Relaxed structures: CaHfNi10

The amount of Cd in CaHfNi10 was varied, by putting it in place of one Ni atom (site 1 of 3) in cells of 36 and 12 atoms. In each cell the atoms and the lattice relaxed.

Cd substituting for Ni (site 1 of 3) in CaHfNi10 (P6/mmm), 3.33% Cd, spin-polarized, relaxed in PBEsol (VASP):
{"group": "P-62m", "cell": {"a": 8.23, "c": 7.882}, "sites": [["Ca", "3f", 0, 0.6559, 0], ["Cd", "1a", 0, 0, 0], ["Hf", "3g", 0, 0.6692, 0.5], ["Ni", "1b", 0, 0, 0.5], ["Ni", "2c", "1/3", "2/3", 0], ["Ni", "2d", "1/3", "2/3", 0.5], ["Ni", "3f", 0, 0.333, 0], ["Ni", "3g", 0, 0.3451, 0.5], ["Ni", "6i", 0, 0.171, 0.2654], ["Ni", "12l", 0.167, 0.5011, 0.252]]}

Cd substituting for Ni (site 1 of 3) in CaHfNi10 (P6/mmm), 10% Cd, spin-polarized, relaxed in PBEsol (VASP):
12
Lattice="4.8065 0 0 -2.4032 4.1625 0 0 0 8.0222" pbc="T T T"
Ca 0 0 0
Ni 2.403 1.388 0
Cd 0 2.775 0
Ni 2.403 0.021 2.113
Ni 1.219 2.071 2.113
Ni 3.587 2.071 2.113
Hf 0 0 4.011
Ni 2.403 1.388 4.011
Ni 0 2.775 4.011
Ni 2.403 0.021 5.909
Ni 1.219 2.071 5.909
Ni 3.587 2.071 5.909
